Relaxed structures: WTiMo2S8

One point defect at a time was put into WTiMo2S8: S-on-Mo antisite; Ti-on-Mo antisite. The perfect cell has 24 atoms. Its lattice was held, and the atoms relaxed.

WTiMo2S8 (Imm2), relaxed in rVV10:
{"group": "Imm2", "cell": {"a": 3.24, "b": 24.577, "c": 5.656}, "sites": [["Mo", "4d", 0, 0.25, 0.6668], ["S", "4d", 0, 0.0624, 0.668], ["S", "4d", 0, 0.1865, 0.3339], ["S", "4d", 0, 0.3136, 0.3339], ["S", "4d", 0, 0.4356, 0.6673], ["Ti", "2a", 0, 0, 0.318], ["W", "2b", 0, 0.5, 0.3423]]}

A neutral S-on-Mo antisite in WTiMo2S8 (Imm2), 24-atom cell, relaxed in r2SCAN+D3(BJ):
24
Lattice="-6.3876 0 0 3.1938 0 5.579 1.5969 12.2028 2.7895" pbc="T T T"
S -3.179 1.501 1.843
S 0.013 1.506 1.844
Mo 0.009 6.099 1.781
S -3.825 6.127 2.227
S -3.122 4.563 3.733
S 0.016 4.571 3.701
S 0.017 7.637 3.701
W -3.183 12.198 3.658
W 0.015 12.195 3.657
Ti 0.013 -0.001 3.803
S -3.135 7.669 3.757
S -1.585 1.566 4.643
S 1.609 1.561 4.643
Mo -1.57 6.11 4.637
S -1.587 10.686 4.633
S 1.611 10.687 4.632
Mo 1.663 6.1 4.673
S 1.708 4.538 6.436
S -1.568 4.562 6.439
S -1.595 7.666 6.439
S 1.666 7.62 6.46
Ti -1.586 12.199 6.595
S 0.015 10.64 7.426
S 3.206 10.634 7.428

A neutral S-on-Mo antisite in WTiMo2S8 (Imm2), 24-atom cell, relaxed in rVV10:
24
Lattice="-6.4793 0 0 3.2396 0 5.6563 1.6198 12.2887 2.8282" pbc="T T T"
Mo 0.009 6.143 1.8
S -3.226 1.525 1.872
S 0.011 1.532 1.874
S -3.882 6.162 2.258
S 0.023 4.59 3.749
S 0.024 7.703 3.748
W -3.232 12.286 3.715
W 0.014 12.281 3.714
S -3.16 4.569 3.799
S -3.17 7.741 3.818
Ti 0.012 0.001 3.851
S -1.609 1.585 4.706
S 1.63 1.58 4.707
Mo 1.692 6.143 4.74
Mo -1.584 6.15 4.695
S 1.631 10.75 4.701
S -1.611 10.751 4.701
S -1.6 4.569 6.516
S 1.724 4.565 6.529
S -1.619 7.737 6.516
S 1.693 7.69 6.548
Ti -1.611 12.286 6.683
S 0.013 10.709 7.529
S 3.25 10.703 7.531

A neutral Ti-on-Mo antisite in WTiMo2S8 (Imm2), 24-atom cell, relaxed in r2SCAN+D3(BJ):
24
Lattice="-6.3876 0 0 3.1938 0 5.579 1.5969 12.2028 2.7895" pbc="T T T"
W -4.788 0 0.879
S -0.001 1.511 1.85
Mo 0 6.102 1.849
S -3.193 1.51 1.853
Ti -3.194 6.102 1.855
S -3.194 4.579 3.719
S 0 4.565 3.71
S -3.194 7.627 3.721
S 0 7.639 3.712
W -0.003 12.201 3.669
Ti -3.194 0 3.81
Ti 0 0.002 3.812
Mo -1.601 6.101 4.65
Mo 1.601 6.101 4.65
S -1.598 10.688 4.642
S 1.598 10.692 4.64
S -1.597 1.568 4.654
S 1.597 1.566 4.654
S -1.601 4.574 6.5
S 1.601 4.574 6.5
S -1.601 7.626 6.5
S 1.601 7.626 6.5
S 0.001 10.641 7.441
S 3.193 10.638 7.44

A neutral Ti-on-Mo antisite in WTiMo2S8 (Imm2), 24-atom cell, relaxed in rVV10:
24
Lattice="-6.4793 0 0 3.2396 0 5.6563 1.6198 12.2887 2.8282" pbc="T T T"
W -4.857 0 0.899
S -3.239 1.536 1.88
S 0 1.537 1.877
Ti -3.24 6.145 1.882
Mo 0 6.144 1.874
W -0.003 12.287 3.728
S -3.24 4.598 3.769
S 0 4.586 3.763
S -3.24 7.693 3.77
S 0 7.704 3.764
Ti -3.239 0 3.852
Ti 0.001 0.002 3.854
S -1.62 1.584 4.716
S 1.62 1.582 4.717
Mo -1.626 6.144 4.715
Mo 1.625 6.144 4.715
S -1.621 10.748 4.708
S 1.621 10.752 4.706
S -1.622 4.594 6.592
S 1.621 4.594 6.592
S -1.622 7.691 6.592
S 1.621 7.692 6.592
S 0.001 10.711 7.542
S 3.239 10.707 7.541
